Relaxed structures: Cu

Biaxial strain was applied to pure Cu in the (11-20) plane. Positive strain is tensile. The atoms and the rest of the lattice relaxed, so that the only stress is the imposed one.

Cu (P63/mmc), +1% biaxial strain in the (11-20) plane, relaxed in PBEsol (Quantum ESPRESSO) (doubtful):
{"group": "Cmcm", "cell": {"a": 2.486, "b": 4.385, "c": 4.178}, "sites": [["Cu", "4c", 0, 0.3358, 0.25]]}

Cu (P63/mmc), +1% biaxial strain in the (11-20) plane, relaxed in LDA (CP2K):
{"group": "Cmcm", "cell": {"a": 2.474, "b": 4.365, "c": 4.163}, "sites": [["Cu", "4c", 0, 0.3361, 0.25]]}

Cu (P63/mmc), +2% biaxial strain in the (11-20) plane, relaxed in PBEsol (Quantum ESPRESSO) (doubtful):
{"group": "Cmcm", "cell": {"a": 2.471, "b": 4.428, "c": 4.219}, "sites": [["Cu", "4c", 0, 0.3379, 0.25]]}

Cu (P63/mmc), +2% biaxial strain in the (11-20) plane, relaxed in LDA (CP2K):
{"group": "Cmcm", "cell": {"a": 2.457, "b": 4.408, "c": 4.204}, "sites": [["Cu", "4c", 0, 0.3382, 0.25]]}

Cu (P63/mmc), +3% biaxial strain in the (11-20) plane, relaxed in PBEsol (Quantum ESPRESSO) (doubtful):
{"group": "Cmcm", "cell": {"a": 2.457, "b": 4.472, "c": 4.261}, "sites": [["Cu", "4c", 0, 0.3396, 0.25]]}

Cu (P63/mmc), +3% biaxial strain in the (11-20) plane, relaxed in PBE (VASP):
{"group": "Cmcm", "cell": {"a": 2.509, "b": 4.568, "c": 4.362}, "sites": [["Cu", "4c", 0, 0.34, 0.25]]}

Cu (P63/mmc), +3% biaxial strain in the (11-20) plane, relaxed in r2SCAN (GPAW):
{"group": "Cmcm", "cell": {"a": 2.477, "b": 4.513, "c": 4.306}, "sites": [["Cu", "4c", 0, 0.3403, 0.25]]}

Cu (P63/mmc), +3% biaxial strain in the (11-20) plane, relaxed in LDA (CP2K):
{"group": "Cmcm", "cell": {"a": 2.443, "b": 4.452, "c": 4.246}, "sites": [["Cu", "4c", 0, 0.3398, 0.25]]}

Cu (P63/mmc), +3% biaxial strain in the (11-20) plane, other dimensions held, relaxed in PBEsol (Quantum ESPRESSO) (doubtful):
{"group": "Cmcm", "cell": {"a": 2.507, "b": 4.472, "c": 4.261}, "sites": [["Cu", "4c", 0, 0.3374, 0.25]]}

Cu (P63/mmc), +3% biaxial strain in the (11-20) plane, other dimensions held, relaxed in LDA (CP2K):
{"group": "Cmcm", "cell": {"a": 2.495, "b": 4.452, "c": 4.246}, "sites": [["Cu", "4c", 0, 0.3376, 0.25]]}
